Relaxed structures: HfReSi

The amount of Ga in HfReSi was varied, by putting it in place of one Si atom (9-fold site) in cells of 27 and 18 atoms. In each cell the atoms and the lattice relaxed.

HfReSi (P-62m), relaxed in AM05 (VASP):
{"group": "P-62m", "cell": {"a": 6.898, "c": 3.356}, "sites": [["Hf", "3g", 0, 0.597, 0.5], ["Re", "3f", 0, 0.2562, 0], ["Si", "1b", 0, 0, 0.5], ["Si", "2c", "1/3", "2/3", 0]]}

Ga substituting for Si (9-fold site) in HfReSi (P-62m), 11.1% Ga, relaxed in r2SCAN (VASP):
{"group": "R3", "cell": {"a": 12.047, "c": 10.124}, "sites": [["Ga", "3a", 0, 0, 0.6665], ["Hf", "9b", 0.1977, 0.733, 0.1672], ["Hf", "9b", 0.1978, 0.7328, 0.4996], ["Hf", "9b", 0.1983, 0.1335, 0.1666], ["Re", "9b", 0.0815, 0.5028, 0.3333], ["Re", "9b", 0.0852, 0.5047, 0.6665], ["Re", "9b", 0.0852, 0.2477, 0.3336], ["Si", "3a", 0, 0, 0.3366], ["Si", "3a", 0, 0, 0.9968], ["Si", "9b", 0.0003, 0.6663, 0.6667], ["Si", "9b", 0.0006, 0.3338, 0.8333]]}

Ga substituting for Si (9-fold site) in HfReSi (P-62m), 11.1% Ga, relaxed in PBEsol (Quantum ESPRESSO):
{"group": "R3", "cell": {"a": 12.002, "c": 10.084}, "sites": [["Ga", "3a", 0, 0, 0.6663], ["Hf", "9b", 0.1976, 0.7327, 0.1671], ["Hf", "9b", 0.1978, 0.7325, 0.4996], ["Hf", "9b", 0.1981, 0.1336, 0.1666], ["Re", "9b", 0.0815, 0.5027, 0.3333], ["Re", "9b", 0.0852, 0.2477, 0.3336], ["Re", "9b", 0.0852, 0.5047, 0.6664], ["Si", "3a", 0, 0, 0.3365], ["Si", "3a", 0, 0, 0.997], ["Si", "9b", 0.0003, 0.6663, 0.6667], ["Si", "9b", 0.0006, 0.3338, 0.8334]]}

Ga substituting for Si (9-fold site) in HfReSi (P-62m), 11.1% Ga, relaxed in AM05 (VASP):
{"group": "R3", "cell": {"a": 11.987, "c": 10.053}, "sites": [["Ga", "3a", 0, 0, 0.6664], ["Hf", "9b", 0.1977, 0.7328, 0.1671], ["Hf", "9b", 0.1978, 0.7326, 0.4996], ["Hf", "9b", 0.1982, 0.1336, 0.1666], ["Re", "9b", 0.0816, 0.5029, 0.3333], ["Re", "9b", 0.0853, 0.2476, 0.3336], ["Re", "9b", 0.0853, 0.5048, 0.6665], ["Si", "3a", 0, 0, 0.3364], ["Si", "3a", 0, 0, 0.9971], ["Si", "9b", 0.0003, 0.6663, 0.6667], ["Si", "9b", 0.0006, 0.3338, 0.8334]]}

Ga substituting for Si (9-fold site) in HfReSi (P-62m), 16.7% Ga, relaxed in r2SCAN (VASP):
{"group": "P-6", "cell": {"a": 6.967, "c": 6.743}, "sites": [["Ga", "1c", "1/3", "2/3", 0], ["Hf", "6l", 0.4021, 0.0032, 0.2497], ["Re", "3j", 0.2584, 0.252, 0], ["Re", "3k", 0.2568, 0.2563, 0.5], ["Si", "1d", "1/3", "2/3", 0.5], ["Si", "1e", "2/3", "1/3", 0], ["Si", "1f", "2/3", "1/3", 0.5], ["Si", "2g", 0, 0, 0.2503]]}

Ga substituting for Si (9-fold site) in HfReSi (P-62m), 16.7% Ga, relaxed in PBEsol (Quantum ESPRESSO):
{"group": "P-6", "cell": {"a": 6.942, "c": 6.715}, "sites": [["Ga", "1a", 0, 0, 0], ["Hf", "6l", 0.0691, 0.7327, 0.2497], ["Re", "3j", 0.415, 0.0752, 0], ["Re", "3k", 0.4104, 0.0767, 0.5], ["Si", "1b", 0, 0, 0.5], ["Si", "1c", "1/3", "2/3", 0], ["Si", "1d", "1/3", "2/3", 0.5], ["Si", "2i", "2/3", "1/3", 0.2504]]}

Ga substituting for Si (9-fold site) in HfReSi (P-62m), 16.7% Ga, relaxed in AM05 (VASP):
{"group": "P-6", "cell": {"a": 6.933, "c": 6.694}, "sites": [["Ga", "1a", 0, 0, 0], ["Hf", "6l", 0.069, 0.3364, 0.2497], ["Re", "3j", 0.4146, 0.3397, 0], ["Re", "3k", 0.4101, 0.3337, 0.5], ["Si", "1b", 0, 0, 0.5], ["Si", "1c", "1/3", "2/3", 0], ["Si", "1d", "1/3", "2/3", 0.5], ["Si", "2i", "2/3", "1/3", 0.2503]]}
